Computed properties of AuAlNI (R3m)

This crystal was built from AuGaNCl (R3m; itself made from MgO by substitution) by replacing Cl by I, then replacing Ga by Al.

How was it computed?
The geometry is from r2SCAN+D3(BJ) (VASP, 520 eV cutoff) under symmetry constraints. Values from rev-vdW-DF2 (VASP) follow a separate relaxation.

Computing times, on virtual CPUs of a shared Intel Xeon server
Method | k-points | One run
r2SCAN+D3(BJ) (VASP) | 12×12×12 | 4.8 min on 1 CPU
rev-vdW-DF2 (VASP) | 12×12×12 | 1.9 min on 1 CPU
One run is the wall time to compute the 4-atom cell from scratch, at fixed geometry with those k-points, plus any analysis of its bands, orbitals and charges, which differs between methods.

A machine-learned potential finds that this structure, once disturbed, distorts and gains at least 240 meV per atom. The formation energy's elemental references include the I2 molecule. The Fermi velocity is from interpolated bands, which at times puts it 10 to 20% too low. The density of states is a broadened average over interpolated bands, and can be 20% or more from the value at the Fermi level itself.

What does the calculation predict?
Property | r2SCAN+D3(BJ) | rev-vdW-DF2
Formation energy (eV/atom) | −0.298 | −0.319
Volume per atom (Å³) | 20.51 | 20.51
Density of states at E_F (states/eV per atom) | 0.28 | 0.33
Mean Fermi velocity (10⁵ m/s) | 7.3 | 6.4

It has no band gap in r2SCAN+D3(BJ). Local-orbital LDA in the program SIESTA disagrees on the volume per atom, giving 18.67 Å³.

Where are the atoms?
The crystal is trigonal (R3m). Its primitive cell in POSCAR format:
AuAlNI
1.0
-3.101 0 0
1.5505 -2.6855 0
1.5505 0.8952 9.8514
N I Al Au
1 1 1 1
Direct
0.5729 0.2864 0.8594
0.4812 0.7406 0.2218
0.9 0.95 0.85
0.0459 0.523 0.5689